Relaxed structures: TiTaV2Ge2

In TiTaV2Ge2, one Ta atom in 4 was replaced by Sc, Zr or Pb. All runs used one cell of 24 atoms, in which the atoms and the lattice relaxed.

TiTaV2Ge2 (P4mm), relaxed in PBEsol:
{"group": "P4mm", "cell": {"a": 3.55, "c": 7.032}, "sites": [["Ge", "1a", 0, 0, 0.6254], ["Ge", "1b", 0.5, 0.5, 0.1037], ["Ta", "1b", 0.5, 0.5, 0.7294], ["Ti", "1a", 0, 0, 0.001], ["V", "2c", 0, 0.5, 0.3646]]}

TiTaV2Ge2 (P4mm), relaxed in r2SCAN+SOC:
{"group": "P4mm", "cell": {"a": 3.573, "c": 7.069}, "sites": [["Ge", "1a", 0, 0, 0.6254], ["Ge", "1b", 0.5, 0.5, 0.104], ["Ta", "1b", 0.5, 0.5, 0.7298], ["Ti", "1a", 0, 0, 0.0002], ["V", "2c", 0, 0.5, 0.3647]]}

TiTaV2Ge2 (P4mm), relaxed in HISS:
{"group": "P4mm", "cell": {"a": 3.544, "c": 7.044}, "sites": [["Ge", "1a", 0, 0, 0.6232], ["Ge", "1b", 0.5, 0.5, 0.106], ["Ta", "1b", 0.5, 0.5, 0.7332], ["Ti", "1a", 0, 0, 0.9975], ["V", "2c", 0, 0.5, 0.3645]]}

TiTaV2Ge2 (P4mm), relaxed in HSE06:
{"group": "P4mm", "cell": {"a": 3.559, "c": 7.064}, "sites": [["Ge", "1a", 0, 0, 0.6238], ["Ge", "1b", 0.5, 0.5, 0.1054], ["Ta", "1b", 0.5, 0.5, 0.7323], ["Ti", "1a", 0, 0, 0.9981], ["V", "2c", 0, 0.5, 0.3645]]}

Sc substituting for Ta in TiTaV2Ge2 (P4mm), 1 in 4, relaxed in r2SCAN:
{"group": "I4mm", "cell": {"a": 7.177, "c": 14.183}, "sites": [["Ge", "2a", 0, 0, 0.1968], ["Ge", "2a", 0, 0, 0.6972], ["Ge", "4b", 0, 0.5, 0.1981], ["Ge", "8c", 0.2487, 0.2487, 0.9377], ["Sc", "2a", 0, 0, 0.3853], ["Ta", "2a", 0, 0, 0.8854], ["Ta", "4b", 0, 0.5, 0.3851], ["Ti", "8c", 0.2475, 0.2475, 0.7493], ["V", "8d", 0, 0.2486, 0.0674], ["V", "8d", 0, 0.2515, 0.5685]]}

Sc substituting for Ta in TiTaV2Ge2 (P4mm), 1 in 4, relaxed in PBEsol:
{"group": "I4mm", "cell": {"a": 7.127, "c": 14.098}, "sites": [["Ge", "2a", 0, 0, 0.197], ["Ge", "2a", 0, 0, 0.6976], ["Ge", "4b", 0, 0.5, 0.1983], ["Ge", "8c", 0.2492, 0.2492, 0.9375], ["Sc", "2a", 0, 0, 0.3851], ["Ta", "2a", 0, 0, 0.8856], ["Ta", "4b", 0, 0.5, 0.3854], ["Ti", "8c", 0.2479, 0.2479, 0.749], ["V", "8d", 0, 0.2489, 0.0674], ["V", "8d", 0, 0.2513, 0.5685]]}

Sc substituting for Ta in TiTaV2Ge2 (P4mm), 1 in 4, relaxed in r2SCAN+SOC:
{"group": "I4mm", "cell": {"a": 7.176, "c": 14.183}, "sites": [["Ge", "2a", 0, 0, 0.1967], ["Ge", "2a", 0, 0, 0.6972], ["Ge", "4b", 0, 0.5, 0.1981], ["Ge", "8c", 0.2488, 0.2488, 0.9377], ["Sc", "2a", 0, 0, 0.3852], ["Ta", "2a", 0, 0, 0.8853], ["Ta", "4b", 0, 0.5, 0.3851], ["Ti", "8c", 0.2475, 0.2475, 0.7493], ["V", "8d", 0, 0.2487, 0.0674], ["V", "8d", 0, 0.2515, 0.5685]]}

Sc substituting for Ta in TiTaV2Ge2 (P4mm), 1 in 4, relaxed in HISS:
{"group": "I4mm", "cell": {"a": 7.12, "c": 14.12}, "sites": [["Ge", "2a", 0, 0, 0.1957], ["Ge", "2a", 0, 0, 0.696], ["Ge", "4b", 0, 0.5, 0.1971], ["Ge", "8c", 0.2486, 0.2486, 0.9389], ["Sc", "2a", 0, 0, 0.3848], ["Ta", "2a", 0, 0, 0.8843], ["Ta", "4b", 0, 0.5, 0.3833], ["Ti", "8c", 0.2474, 0.2474, 0.7502], ["V", "8d", 0, 0.2491, 0.0674], ["V", "8d", 0, 0.252, 0.5687]]}

Sc substituting for Ta in TiTaV2Ge2 (P4mm), 1 in 4, relaxed in HSE06:
{"group": "I4mm", "cell": {"a": 7.147, "c": 14.166}, "sites": [["Ge", "2a", 0, 0, 0.1963], ["Ge", "2a", 0, 0, 0.6965], ["Ge", "4b", 0, 0.5, 0.1971], ["Ge", "8c", 0.2487, 0.2487, 0.9386], ["Sc", "2a", 0, 0, 0.385], ["Ta", "2a", 0, 0, 0.8844], ["Ta", "4b", 0, 0.5, 0.3837], ["Ti", "8c", 0.2474, 0.2474, 0.75], ["V", "8d", 0, 0.2483, 0.0675], ["V", "8d", 0, 0.2512, 0.5686]]}

Zr substituting for Ta in TiTaV2Ge2 (P4mm), 1 in 4, relaxed in r2SCAN:
{"group": "I4mm", "cell": {"a": 7.177, "c": 14.217}, "sites": [["Ge", "2a", 0, 0, 0.1957], ["Ge", "2a", 0, 0, 0.697], ["Ge", "4b", 0, 0.5, 0.1982], ["Ge", "8c", 0.2472, 0.2472, 0.9381], ["Ta", "2a", 0, 0, 0.884], ["Ta", "4b", 0, 0.5, 0.3852], ["Ti", "8c", 0.2484, 0.2484, 0.7496], ["V", "8d", 0, 0.2499, 0.0677], ["V", "8d", 0, 0.2516, 0.5681], ["Zr", "2a", 0, 0, 0.3848]]}

Zr substituting for Ta in TiTaV2Ge2 (P4mm), 1 in 4, relaxed in PBEsol:
{"group": "I4mm", "cell": {"a": 7.129, "c": 14.127}, "sites": [["Ge", "2a", 0, 0, 0.1958], ["Ge", "2a", 0, 0, 0.6972], ["Ge", "4b", 0, 0.5, 0.1984], ["Ge", "8c", 0.2475, 0.2475, 0.9379], ["Ta", "2a", 0, 0, 0.8844], ["Ta", "4b", 0, 0.5, 0.3855], ["Ti", "8c", 0.2486, 0.2486, 0.7493], ["V", "8d", 0, 0.25, 0.0677], ["V", "8d", 0, 0.2514, 0.5681], ["Zr", "2a", 0, 0, 0.3849]]}

Zr substituting for Ta in TiTaV2Ge2 (P4mm), 1 in 4, relaxed in r2SCAN+SOC:
{"group": "I4mm", "cell": {"a": 7.177, "c": 14.214}, "sites": [["Ge", "2a", 0, 0, 0.1957], ["Ge", "2a", 0, 0, 0.697], ["Ge", "4b", 0, 0.5, 0.1982], ["Ge", "8c", 0.2473, 0.2473, 0.9381], ["Ta", "2a", 0, 0, 0.884], ["Ta", "4b", 0, 0.5, 0.3852], ["Ti", "8c", 0.2484, 0.2484, 0.7496], ["V", "8d", 0, 0.2499, 0.0677], ["V", "8d", 0, 0.2516, 0.5681], ["Zr", "2a", 0, 0, 0.3848]]}

Zr substituting for Ta in TiTaV2Ge2 (P4mm), 1 in 4, relaxed in HISS:
{"group": "I4mm", "cell": {"a": 7.117, "c": 14.158}, "sites": [["Ge", "2a", 0, 0, 0.1951], ["Ge", "2a", 0, 0, 0.696], ["Ge", "4b", 0, 0.5, 0.1972], ["Ge", "8c", 0.2473, 0.2473, 0.9391], ["Ta", "2a", 0, 0, 0.8827], ["Ta", "4b", 0, 0.5, 0.3835], ["Ti", "8c", 0.2481, 0.2481, 0.7506], ["V", "8d", 0, 0.2502, 0.0678], ["V", "8d", 0, 0.252, 0.5683], ["Zr", "2a", 0, 0, 0.384]]}

Zr substituting for Ta in TiTaV2Ge2 (P4mm), 1 in 4, relaxed in HSE06:
{"group": "I4mm", "cell": {"a": 7.145, "c": 14.199}, "sites": [["Ge", "2a", 0, 0, 0.1954], ["Ge", "2a", 0, 0, 0.6964], ["Ge", "4b", 0, 0.5, 0.1975], ["Ge", "8c", 0.2474, 0.2474, 0.9388], ["Ta", "2a", 0, 0, 0.883], ["Ta", "4b", 0, 0.5, 0.3839], ["Ti", "8c", 0.2483, 0.2483, 0.7504], ["V", "8d", 0, 0.2499, 0.0678], ["V", "8d", 0, 0.2516, 0.5683], ["Zr", "2a", 0, 0, 0.3841]]}

Pb substituting for Ta in TiTaV2Ge2 (P4mm), 1 in 4, relaxed in r2SCAN:
{"group": "I4mm", "cell": {"a": 7.306, "c": 14.012}, "sites": [["Ge", "2a", 0, 0, 0.189], ["Ge", "2a", 0, 0, 0.6955], ["Ge", "4b", 0, 0.5, 0.2006], ["Ge", "8c", 0.2394, 0.2394, 0.9388], ["Pb", "2a", 0, 0, 0.3862], ["Ta", "2a", 0, 0, 0.8836], ["Ta", "4b", 0, 0.5, 0.3885], ["Ti", "8c", 0.2443, 0.2443, 0.7466], ["V", "8d", 0, 0.2518, 0.0691], ["V", "8d", 0, 0.2527, 0.568]]}

Pb substituting for Ta in TiTaV2Ge2 (P4mm), 1 in 4, relaxed in PBEsol:
{"group": "I4mm", "cell": {"a": 7.245, "c": 13.973}, "sites": [["Ge", "2a", 0, 0, 0.1883], ["Ge", "2a", 0, 0, 0.6964], ["Ge", "4b", 0, 0.5, 0.2006], ["Ge", "8c", 0.24, 0.24, 0.9392], ["Pb", "2a", 0, 0, 0.3842], ["Ta", "2a", 0, 0, 0.8843], ["Ta", "4b", 0, 0.5, 0.3887], ["Ti", "8c", 0.2455, 0.2455, 0.7464], ["V", "8d", 0, 0.2518, 0.5682], ["V", "8d", 0, 0.2526, 0.0689]]}

Pb substituting for Ta in TiTaV2Ge2 (P4mm), 1 in 4, relaxed in r2SCAN+SOC:
{"group": "I4mm", "cell": {"a": 7.307, "c": 13.997}, "sites": [["Ge", "2a", 0, 0, 0.1894], ["Ge", "2a", 0, 0, 0.6954], ["Ge", "4b", 0, 0.5, 0.2006], ["Ge", "8c", 0.2394, 0.2394, 0.9388], ["Pb", "2a", 0, 0, 0.3867], ["Ta", "2a", 0, 0, 0.8835], ["Ta", "4b", 0, 0.5, 0.3885], ["Ti", "8c", 0.2442, 0.2442, 0.7466], ["V", "8d", 0, 0.2514, 0.0691], ["V", "8d", 0, 0.2528, 0.5678]]}

Pb substituting for Ta in TiTaV2Ge2 (P4mm), 1 in 4, relaxed in HISS:
{"group": "I4mm", "cell": {"a": 7.248, "c": 13.933}, "sites": [["Ge", "2a", 0, 0, 0.1907], ["Ge", "2a", 0, 0, 0.6926], ["Ge", "4b", 0, 0.5, 0.1997], ["Ge", "8c", 0.2385, 0.2385, 0.9393], ["Pb", "2a", 0, 0, 0.3886], ["Ta", "2a", 0, 0, 0.88], ["Ta", "4b", 0, 0.5, 0.3859], ["Ti", "8c", 0.2435, 0.2435, 0.7486], ["V", "8d", 0, 0.2508, 0.0695], ["V", "8d", 0, 0.2551, 0.5674]]}

Pb substituting for Ta in TiTaV2Ge2 (P4mm), 1 in 4, relaxed in HSE06:
{"group": "I4mm", "cell": {"a": 7.276, "c": 13.985}, "sites": [["Ge", "2a", 0, 0, 0.1899], ["Ge", "2a", 0, 0, 0.6934], ["Ge", "4b", 0, 0.5, 0.1997], ["Ge", "8c", 0.2388, 0.2388, 0.9395], ["Pb", "2a", 0, 0, 0.3877], ["Ta", "2a", 0, 0, 0.881], ["Ta", "4b", 0, 0.5, 0.3865], ["Ti", "8c", 0.2436, 0.2436, 0.748], ["V", "8d", 0, 0.2509, 0.0694], ["V", "8d", 0, 0.254, 0.5675]]}
